Relaxed structures: In2GaAlO6

One point defect at a time was put into In2GaAlO6: O vacancy (next to 1 Ga and 3 In); O vacancy (next to 1 Al). The perfect cell has 30 atoms. Its lattice was held, and the atoms relaxed.

A neutral O vacancy (next to 1 Ga and 3 In) in In2GaAlO6 (P-6m2), 30-atom cell, relaxed in PBE (VASP):
{"group": "P31m", "cell": {"a": 5.766, "c": 12.123}, "sites": [["Al", "3c", 0, 0.6647, 0.5008], ["Ga", "1a", 0, 0, 0.0159], ["Ga", "2b", "1/3", "2/3", 0.9971], ["In", "3c", 0, 0.3176, 0.7476], ["In", "3c", 0, 0.3363, 0.2576], ["O", "1a", 0, 0, 0.1723], ["O", "2b", "1/3", "2/3", 0.1618], ["O", "2b", "1/3", "2/3", 0.8363], ["O", "3c", 0, 0.322, 0.9946], ["O", "3c", 0, 0.3291, 0.497], ["O", "3c", 0, 0.6513, 0.6544], ["O", "3c", 0, 0.6646, 0.3435]]}
